Relaxed structures: KCuHfS3

One point defect at a time was put into KCuHfS3: Cu vacancy; Hf-on-Cu antisite; Cu-on-Hf antisite. The perfect cell has 36 atoms. Its lattice was held, and the atoms relaxed.

KCuHfS3 (Cmcm), relaxed in r2SCAN+rVV10:
{"group": "Cmcm", "cell": {"a": 3.707, "b": 13.892, "c": 9.708}, "sites": [["Cu", "4c", 0, 0.4635, 0.75], ["Hf", "4a", 0, 0, 0], ["K", "4c", 0, 0.2555, 0.25], ["S", "4c", 0, 0.063, 0.75], ["S", "8f", 0, 0.3773, 0.5512]]}

A neutral Cu vacancy in KCuHfS3 (Cmcm), 36-atom cell, spin-polarized, relaxed in r2SCAN:
{"group": "Amm2", "cell": {"a": 9.748, "b": 11.174, "c": 14.105}, "sites": [["Cu", "2b", 0.5, 0, 0.7992], ["Cu", "4d", 0, 0.1671, 0.3683], ["Cu", "4e", 0.5, 0.1654, 0.2987], ["Hf", "4c", 0.2496, 0, 0.3316], ["Hf", "8f", 0.2436, 0.1636, 0.8353], ["K", "2a", 0, 0, 0.5923], ["K", "2b", 0.5, 0, 0.0749], ["K", "4d", 0, 0.165, 0.0864], ["K", "4e", 0.5, 0.1677, 0.579], ["S", "2a", 0, 0, 0.2709], ["S", "2b", 0.5, 0, 0.396], ["S", "4c", 0.1961, 0, 0.9514], ["S", "4c", 0.302, 0, 0.7131], ["S", "4d", 0, 0.1681, 0.7722], ["S", "4e", 0.5, 0.1675, 0.8945], ["S", "8f", 0.1982, 0.1653, 0.4538], ["S", "8f", 0.3018, 0.167, 0.2132]]}

A neutral Cu vacancy in KCuHfS3 (Cmcm), 36-atom cell, spin-polarized, relaxed in PBEsol:
{"group": "Amm2", "cell": {"a": 9.632, "b": 11.042, "c": 13.998}, "sites": [["Cu", "2b", 0.5, 0, 0.8009], ["Cu", "4d", 0, 0.1672, 0.3667], ["Cu", "4e", 0.5, 0.1657, 0.3], ["Hf", "4c", 0.2495, 0, 0.3316], ["Hf", "8f", 0.2445, 0.1641, 0.8351], ["K", "2a", 0, 0, 0.5912], ["K", "2b", 0.5, 0, 0.0758], ["K", "4d", 0, 0.1656, 0.0858], ["K", "4e", 0.5, 0.1673, 0.5802], ["S", "2a", 0, 0, 0.2683], ["S", "2b", 0.5, 0, 0.398], ["S", "4c", 0.1938, 0, 0.9516], ["S", "4c", 0.3034, 0, 0.7123], ["S", "4d", 0, 0.1666, 0.7705], ["S", "4e", 0.5, 0.1675, 0.8971], ["S", "8f", 0.1976, 0.1651, 0.4545], ["S", "8f", 0.3028, 0.1673, 0.2122]]}

A neutral Cu vacancy in KCuHfS3 (Cmcm), 36-atom cell, spin-polarized, relaxed in r2SCAN+rVV10:
{"group": "Amm2", "cell": {"a": 9.708, "b": 11.121, "c": 13.892}, "sites": [["Cu", "2b", 0.5, 0, 0.7983], ["Cu", "4d", 0, 0.1671, 0.3693], ["Cu", "4e", 0.5, 0.1655, 0.2976], ["Hf", "4c", 0.2497, 0, 0.3316], ["Hf", "8f", 0.244, 0.1636, 0.8354], ["K", "2a", 0, 0, 0.5919], ["K", "2b", 0.5, 0, 0.0753], ["K", "4d", 0, 0.1652, 0.0865], ["K", "4e", 0.5, 0.1675, 0.579], ["S", "2a", 0, 0, 0.2701], ["S", "2b", 0.5, 0, 0.3966], ["S", "4c", 0.1963, 0, 0.9536], ["S", "4c", 0.3017, 0, 0.7108], ["S", "4d", 0, 0.1674, 0.7719], ["S", "4e", 0.5, 0.1675, 0.8952], ["S", "8f", 0.1988, 0.1652, 0.456], ["S", "8f", 0.3013, 0.1671, 0.2109]]}

A neutral Hf-on-Cu antisite in KCuHfS3 (Cmcm), 36-atom cell, relaxed in r2SCAN:
{"group": "Amm2", "cell": {"a": 9.748, "b": 11.174, "c": 14.105}, "sites": [["Cu", "2b", 0.5, 0, 0.7993], ["Cu", "4d", 0, 0.1632, 0.3717], ["Cu", "4e", 0.5, 0.1622, 0.2978], ["Hf", "2a", 0, 0, 0.8561], ["Hf", "4c", 0.2512, 0, 0.3346], ["Hf", "8f", 0.2555, 0.1764, 0.8329], ["K", "2a", 0, 0, 0.5817], ["K", "2b", 0.5, 0, 0.0768], ["K", "4d", 0, 0.165, 0.0893], ["K", "4e", 0.5, 0.1663, 0.5807], ["S", "2a", 0, 0, 0.273], ["S", "2b", 0.5, 0, 0.3991], ["S", "4c", 0.2025, 0, 0.9558], ["S", "4c", 0.2967, 0, 0.7164], ["S", "4d", 0, 0.1807, 0.7632], ["S", "4e", 0.5, 0.1687, 0.8958], ["S", "8f", 0.1974, 0.1665, 0.4565], ["S", "8f", 0.3041, 0.1625, 0.2115]]}

A neutral Hf-on-Cu antisite in KCuHfS3 (Cmcm), 36-atom cell, relaxed in PBEsol:
{"group": "Amm2", "cell": {"a": 9.632, "b": 11.042, "c": 13.998}, "sites": [["Cu", "2b", 0.5, 0, 0.8011], ["Cu", "4d", 0, 0.1645, 0.3707], ["Cu", "4e", 0.5, 0.1618, 0.2992], ["Hf", "2a", 0, 0, 0.8543], ["Hf", "4c", 0.2511, 0, 0.335], ["Hf", "8f", 0.2556, 0.177, 0.8328], ["K", "2a", 0, 0, 0.5806], ["K", "2b", 0.5, 0, 0.0774], ["K", "4d", 0, 0.164, 0.0874], ["K", "4e", 0.5, 0.1664, 0.5823], ["S", "2a", 0, 0, 0.272], ["S", "2b", 0.5, 0, 0.4015], ["S", "4c", 0.2028, 0, 0.9557], ["S", "4c", 0.297, 0, 0.7158], ["S", "4d", 0, 0.1818, 0.7607], ["S", "4e", 0.5, 0.1691, 0.8977], ["S", "8f", 0.1971, 0.1666, 0.4578], ["S", "8f", 0.3045, 0.1618, 0.2105]]}

A neutral Hf-on-Cu antisite in KCuHfS3 (Cmcm), 36-atom cell, relaxed in r2SCAN+rVV10:
{"group": "Amm2", "cell": {"a": 9.708, "b": 11.121, "c": 13.892}, "sites": [["Cu", "2b", 0.5, 0, 0.7984], ["Cu", "4d", 0, 0.1637, 0.3726], ["Cu", "4e", 0.5, 0.1622, 0.2967], ["Hf", "2a", 0, 0, 0.8575], ["Hf", "4c", 0.2512, 0, 0.3346], ["Hf", "8f", 0.2554, 0.1763, 0.8329], ["K", "2a", 0, 0, 0.5824], ["K", "2b", 0.5, 0, 0.0767], ["K", "4d", 0, 0.1647, 0.0891], ["K", "4e", 0.5, 0.1663, 0.5808], ["S", "2a", 0, 0, 0.2725], ["S", "2b", 0.5, 0, 0.3998], ["S", "4c", 0.2037, 0, 0.958], ["S", "4c", 0.2964, 0, 0.7141], ["S", "4d", 0, 0.1805, 0.7625], ["S", "4e", 0.5, 0.1688, 0.8965], ["S", "8f", 0.198, 0.1666, 0.4587], ["S", "8f", 0.3034, 0.1624, 0.2092]]}

A neutral Cu-on-Hf antisite in KCuHfS3 (Cmcm), 36-atom cell, spin-polarized, relaxed in r2SCAN:
{"group": "C2/m", "cell": {"a": 14.105, "b": 11.174, "c": 9.748, "beta": 90.0}, "sites": [["Cu", "2a", 0, 0, 0], ["Cu", "4i", 0.034, 0.5, 0.2493], ["Cu", "8j", 0.0332, 0.1666, 0.2505], ["Hf", "2c", 0, 0, 0.5], ["Hf", "4g", 0, 0.3275, 0], ["Hf", "4h", 0, 0.3332, 0.5], ["K", "4i", 0.2483, 0.5, 0.7559], ["K", "8j", 0.2446, 0.166, 0.7563], ["S", "4i", 0.0619, 0, 0.7441], ["S", "4i", 0.1195, 0.5, 0.0523], ["S", "4i", 0.1202, 0.5, 0.4471], ["S", "8j", 0.0636, 0.3339, 0.7493], ["S", "8j", 0.1162, 0.1624, 0.0529], ["S", "8j", 0.1207, 0.1684, 0.4478]]}

A neutral Cu-on-Hf antisite in KCuHfS3 (Cmcm), 36-atom cell, spin-polarized, relaxed in PBEsol (doubtful):
{"group": "C2/m", "cell": {"a": 13.998, "b": 11.042, "c": 9.632, "beta": 90.0}, "sites": [["Cu", "2a", 0, 0, 0], ["Cu", "4i", 0.0331, 0.5, 0.2488], ["Cu", "8j", 0.0325, 0.1687, 0.2531], ["Hf", "2c", 0, 0, 0.5], ["Hf", "4g", 0, 0.3293, 0], ["Hf", "4h", 0, 0.3334, 0.5], ["K", "4i", 0.2496, 0.5, 0.751], ["K", "8j", 0.2452, 0.1661, 0.7525], ["S", "4i", 0.0628, 0, 0.7435], ["S", "4i", 0.1212, 0.5, 0.0524], ["S", "4i", 0.1213, 0.5, 0.4459], ["S", "8j", 0.0659, 0.3347, 0.7499], ["S", "8j", 0.1128, 0.1569, 0.0531], ["S", "8j", 0.122, 0.169, 0.4491]]}

A neutral Cu-on-Hf antisite in KCuHfS3 (Cmcm), 36-atom cell, spin-polarized, relaxed in r2SCAN+rVV10:
{"group": "C2/m", "cell": {"a": 13.892, "b": 11.121, "c": 9.708, "beta": 90.0}, "sites": [["Cu", "2a", 0, 0, 0], ["Cu", "4i", 0.0354, 0.5, 0.2493], ["Cu", "8j", 0.0349, 0.1675, 0.2505], ["Hf", "2c", 0, 0, 0.5], ["Hf", "4g", 0, 0.3276, 0], ["Hf", "4h", 0, 0.3332, 0.5], ["K", "4i", 0.248, 0.5, 0.755], ["K", "8j", 0.2443, 0.1659, 0.7558], ["S", "4i", 0.0612, 0, 0.7461], ["S", "4i", 0.1218, 0.5, 0.0514], ["S", "4i", 0.1227, 0.5, 0.4479], ["S", "8j", 0.064, 0.334, 0.7493], ["S", "8j", 0.1186, 0.1624, 0.052], ["S", "8j", 0.1231, 0.1682, 0.449]]}
